Computed properties of CuBiNb2O6 (Pmm2)

This crystal was modelled from AuBiV2O6 (Pmm2; itself made from PbTiO3 by substitution) by replacing V by Nb, then replacing Au by Cu.

Structure relaxed by PBEsol in the program GPAW. Relaxed separately: the machine-learned potential MACE-MPA-0.

Computing times, on virtual CPUs of a shared server
Method | k-points | One run
PBEsol (GPAW) | 9×4×7 | 3.6 min on 8 CPUs
MACE-MPA-0 | n/a | under 1 s on 1 CPU
One run is the wall time to compute the 10-atom cell from scratch, at fixed geometry with those k-points, plus any analysis of its bands, orbitals and charges, which differs between methods.

A machine-learned potential finds that this structure, once disturbed, distorts and gains at least 49 meV per atom. Spin-orbit coupling is left out of the properties listed below, though the crystal holds Bi.

The crystal is orthorhombic (Pmm2). Its primitive cell in extended XYZ format, in Å:
10
Lattice="0 0 3.6701 7.9618 0 0 0 4.0811 0" pbc="T T T"
O 0 2.639 1.835
O 2.137 2.001 0
O 2.208 3.882 1.835
O 3.981 1.969 1.835
O 5.825 2.001 0
O 5.754 3.882 1.835
Nb 1.666 1.595 1.835
Nb 6.296 1.595 1.835
Cu 0 4.056 0
Bi 3.981 3.396 0

Nb has 6 O at 1.87 to 2.35 Å; Bi has 8 O at 2.31 to 2.60 Å.

Band gap (eV): PBEsol gives 0.25
Formation energy (eV/atom): PBEsol gives −1.841, MACE-MPA-0 gives −1.828
Volume per atom (Å³): PBEsol gives 11.93, MACE-MPA-0 gives 13.01

At 0 K, MACE-MPA-0 finds it unstable, with imaginary vibration at the zone centre (down to 109i cm⁻¹).